Computed properties of Nb2Co3Ir3 (Fmmm)

This crystal was derived from NbIr3 (Pm-3m) by replacing 50% of the Ir by Co in an ordered pattern.

Our DFT code relaxed the cell in r2SCAN, with our DFT code's soft PAW datasets, plane waves to 500 eV, Gaussian smearing of 0.1 eV. A copy was also relaxed with the hybrid HSE06 (our DFT code), PBEsol (our DFT code) and the machine-learned potential PET-OMat-S.

Computing times, on virtual CPUs of a shared AMD EPYC server
Method | k-points | One run
r2SCAN (our DFT code) | 10×10×10 | 1.9 min on 1 CPU
r2SCAN (VASP) | 10×10×10 | not given
PBEsol (our DFT code) | 10×10×10 | 73 s on 1 CPU
r2SCAN+rVV10 (our DFT code) | 10×10×10 | 80 s on 1 CPU
HSE06 (our DFT code) | 8×8×8 | 2.3 min on 8 CPUs
PET-OMat-S | n/a | under 1 s on 1 CPU
One run is the wall time to compute the 8-atom cell from scratch, at fixed geometry with those k-points, plus any analysis of its bands, orbitals and charges, which differs between methods.

The properties listed below are for a state with no moment on Co. HSE06 tends to make a metal's bands too wide and its moments too large, so a GGA is often nearer to measurement. The density of states is a broadened average over interpolated bands, and can be 20% or more from the value at the Fermi level itself.

Method | Formation energy (eV/atom) | Volume per atom (Å³) | Bulk modulus (GPa) | Density of states within 0.4 eV of E_F (states/eV per atom)
r2SCAN | −0.327 | 13.43 | n/a | 0.64
HSE06 | −0.221 | 13.26 | n/a | 0.33
PBEsol | −0.397 | 13.25 | n/a | 0.77
PET-OMat-S | −0.365 | 13.80 | 261 | n/a

It has no band gap in r2SCAN, and the states at the Fermi level are mainly Co d and Ir d. It has none in HSE06 either.

At 0 K, PBEsol finds no imaginary vibration at the zone centre. Its r2SCAN energy of mixing from NbIr3 and NbCo3 in the Pm-3m structure is +10 meV/atom.

The crystal is orthorhombic (Fmmm). Its primitive cell in POSCAR format:
Nb2Co3Ir3
1.0
3.747 0 3.782
0 3.7919 3.782
-3.747 0 3.782
Nb Co Ir
2 3 3
Direct
0 0 0
0.5 0 0.5
0 0.5 0
0.5 0.5 0.5
0.5 0 0
0 0 0.5
0 0.5 0.5
0.5 0.5 0